Computed properties of Nb2PtAl3 (P63/mmc)

Nb2PtAl3 was derived from Nb2NiAl3 (P63/mmc) by replacing Ni by Pt.

Method
Structure relaxed by r2SCAN in our DFT code. Relaxed separately: the hybrid HSE06 (our DFT code).

Computing times, on virtual CPUs of a shared AMD EPYC server
Method | k-points | One run
r2SCAN (our DFT code) | 7×7×4 | 46 s on 1 CPU
r2SCAN+rVV10 (VASP) | 7×7×4 | not given
OFR2 (VASP) | 7×7×4 | not given
HSE06 (our DFT code) | 7×7×4 | 40 s on 6 CPUs
One run is the wall time to compute the 12-atom cell from scratch, at fixed geometry with those k-points, plus any analysis of its bands, orbitals and charges, which differs between methods.

The resistivity is only the part that phonons cause in a perfect, ordered crystal, by the Boltzmann equation with harmonic phonons and no thermal expansion. In tests, half of 74 compounds measured 1.1 to 2 times r2SCAN's value, or 1.2 to 2.1 times PBEsol's, in part from their defects. A quarter measured more, carbides often several times as much, and a few about a third less than was computed. Spin-orbit coupling is left out, and can matter with Pt: in tests with Ta, W, Re, Ir and Pt, leaving it out put the resistivity 4 to 36% low. The mean over directions is the inverse of the mean conductivity, and is near a polycrystal's value. HSE06 tends to make a metal's bands too wide and its moments too large, so a GGA is often nearer to measurement.

Properties
Property | Method and value
Formation energy (eV/atom) | r2SCAN gives −0.773, HSE06 gives −0.809
Volume per atom (Å³) | r2SCAN gives 15.59, HSE06 gives 15.49
Resistivity from phonons at 300 K (mean over directions), in μΩ cm | r2SCAN gives 17.2
Bulk modulus (GPa) | HSE06 gives 182

It has no band gap in r2SCAN, and the states at the Fermi level are mainly Nb d. It has none in HSE06 either.

Stability
At 0 K, r2SCAN finds no imaginary vibration in a supercell of 96 atoms.

Structure
The crystal is hexagonal (P63/mmc). Its primitive cell in POSCAR format:
Nb2PtAl3
1.0
5.2001 0 0
-2.6001 4.5035 0
0 0 7.9905
Al Pt Nb
6 2 4
Direct
0.8291 0.6582 0.25
0.1709 0.3418 0.75
0.1709 0.8291 0.75
0.8291 0.1709 0.25
0.3418 0.1709 0.25
0.6582 0.8291 0.75
0 0 0
0 0 0.5
0.3333 0.6667 0.073
0.6667 0.3333 0.927
0.6667 0.3333 0.573
0.3333 0.6667 0.427